Relaxed structures: WTi3O8

In WTi3O8, every Ti atom was replaced by V or Hf. Each began in the structure of WTi3O8, and the atoms and the lattice relaxed within its symmetry.

WV3O8 (C2/m), spin-polarized, unstable to distortion according to a learned potential, relaxed in PBEsol (Quantum ESPRESSO):
{"group": "C2/m", "cell": {"a": 9.235, "b": 5.699, "c": 4.618, "beta": 90.81}, "sites": [["O", "4i", 0.1488, 0, 0.2984], ["O", "4i", 0.1496, 0.5, 0.2977], ["O", "8j", 0.1018, 0.2534, 0.796], ["V", "2a", 0, 0, 0], ["V", "4f", 0.25, 0.25, 0.5], ["W", "2b", 0, 0.5, 0]]}

WHf3O8 (C2/m), relaxed in PBEsol (Quantum ESPRESSO):
{"group": "C2/m", "cell": {"a": 9.67, "b": 6.301, "c": 4.776, "beta": 90.61}, "sites": [["Hf", "2a", 0, 0, 0], ["Hf", "4f", 0.25, 0.25, 0.5], ["O", "4i", 0.152, 0, 0.3058], ["O", "4i", 0.1526, 0.5, 0.2871], ["O", "8j", 0.0954, 0.2586, 0.7992], ["W", "2b", 0, 0.5, 0]]}

WHf3O8 (C2/m), held on the lattice of WTi3O8, relaxed in r2SCAN (VASP):
{"group": "C2/m", "cell": {"a": 9.319, "b": 5.948, "c": 4.654, "beta": 90.82}, "sites": [["Hf", "2a", 0, 0, 0], ["Hf", "4f", 0.25, 0.25, 0.5], ["O", "4i", 0.1699, 0.5, 0.2461], ["O", "4i", 0.1709, 0, 0.2624], ["O", "8j", 0.0786, 0.2567, 0.7545], ["W", "2b", 0, 0.5, 0]]}

WHf3O8 (C2/m), held on the lattice of WTi3O8, relaxed in PBEsol (Quantum ESPRESSO):
{"group": "C2/m", "cell": {"a": 9.346, "b": 5.855, "c": 4.654, "beta": 90.99}, "sites": [["Hf", "2a", 0, 0, 0], ["Hf", "4f", 0.25, 0.25, 0.5], ["O", "4i", 0.1726, 0.5, 0.2376], ["O", "4i", 0.173, 0, 0.2548], ["O", "8j", 0.0764, 0.2599, 0.7478], ["W", "2b", 0, 0.5, 0]]}
